Relaxed structures: ZrPtS4

Biaxial strain was applied to ZrPtS4 in the (100) plane. Positive strain is tensile. Indices refer to the conventional cell of the ordered crystal (P2/m). On the hexagonal axes of the simpler crystal in which Zr and Pt aren't told apart, (100) is of the type {0001}. The atoms and the rest of the lattice relaxed, so that the only stress is the imposed one.

ZrPtS4 (P2/m), unstable to distortion according to a learned potential, relaxed in r2SCAN+D3(BJ) (VASP):
{"group": "P2/m", "cell": {"a": 5.773, "b": 3.615, "c": 5.919, "beta": 92.2}, "sites": [["Pt", "1a", 0, 0, 0], ["S", "2m", 0.2576, 0, 0.6835], ["S", "2n", 0.2399, 0.5, 0.1462], ["Zr", "1f", 0, 0.5, 0.5]]}

ZrPtS4 (P2/m), -1% biaxial strain in the (100) plane, relaxed in r2SCAN+D3(BJ) (VASP):
{"group": "P2/m", "cell": {"a": 5.821, "b": 3.579, "c": 5.859, "beta": 92.22}, "sites": [["Pt", "1a", 0, 0, 0], ["S", "2m", 0.2586, 0, 0.6831], ["S", "2n", 0.2413, 0.5, 0.1465], ["Zr", "1f", 0, 0.5, 0.5]]}

ZrPtS4 (P2/m), -1% biaxial strain in the (100) plane, relaxed in rev-vdW-DF2 (VASP):
{"group": "P2/m", "cell": {"a": 5.794, "b": 3.588, "c": 5.809, "beta": 92.73}, "sites": [["Pt", "1a", 0, 0, 0], ["S", "2m", 0.2646, 0, 0.6825], ["S", "2n", 0.2471, 0.5, 0.1479], ["Zr", "1f", 0, 0.5, 0.5]]}

ZrPtS4 (P2/m), +1% biaxial strain in the (100) plane, relaxed in r2SCAN+D3(BJ) (VASP):
{"group": "P2/m", "cell": {"a": 5.725, "b": 3.651, "c": 5.977, "beta": 92.19}, "sites": [["Pt", "1a", 0, 0, 0], ["S", "2m", 0.2566, 0, 0.684], ["S", "2n", 0.2386, 0.5, 0.1461], ["Zr", "1f", 0, 0.5, 0.5]]}

ZrPtS4 (P2/m), +1% biaxial strain in the (100) plane, relaxed in rev-vdW-DF2 (VASP):
{"group": "P2/m", "cell": {"a": 5.693, "b": 3.66, "c": 5.926, "beta": 92.61}, "sites": [["Pt", "1a", 0, 0, 0], ["S", "2m", 0.2629, 0, 0.6828], ["S", "2n", 0.2445, 0.5, 0.1472], ["Zr", "1f", 0, 0.5, 0.5]]}

ZrPtS4 (P2/m), +2% biaxial strain in the (100) plane, relaxed in r2SCAN+D3(BJ) (VASP):
{"group": "P2/m", "cell": {"a": 5.674, "b": 3.687, "c": 6.036, "beta": 92.17}, "sites": [["Pt", "1a", 0, 0, 0], ["S", "2m", 0.2555, 0, 0.6844], ["S", "2n", 0.2373, 0.5, 0.146], ["Zr", "1f", 0, 0.5, 0.5]]}

ZrPtS4 (P2/m), +2% biaxial strain in the (100) plane, relaxed in rev-vdW-DF2 (VASP):
{"group": "P2/m", "cell": {"a": 5.642, "b": 3.697, "c": 5.984, "beta": 92.55}, "sites": [["Pt", "1a", 0, 0, 0], ["S", "2m", 0.262, 0, 0.6831], ["S", "2n", 0.2433, 0.5, 0.147], ["Zr", "1f", 0, 0.5, 0.5]]}

ZrPtS4 (P2/m), +2% biaxial strain in the (100) plane, other dimensions held, relaxed in r2SCAN+D3(BJ) (VASP):
{"group": "P2/m", "cell": {"a": 5.774, "b": 3.687, "c": 6.037, "beta": 92.24}, "sites": [["Pt", "1a", 0, 0, 0], ["S", "2m", 0.2514, 0, 0.6848], ["S", "2n", 0.2339, 0.5, 0.1461], ["Zr", "1f", 0, 0.5, 0.5]]}

ZrPtS4 (P2/m), +2% biaxial strain in the (100) plane, other dimensions held, relaxed in rev-vdW-DF2 (VASP):
{"group": "P2/m", "cell": {"a": 5.744, "b": 3.697, "c": 5.985, "beta": 92.73}, "sites": [["Pt", "1a", 0, 0, 0], ["S", "2m", 0.2576, 0, 0.684], ["S", "2n", 0.2397, 0.5, 0.1474], ["Zr", "1f", 0, 0.5, 0.5]]}
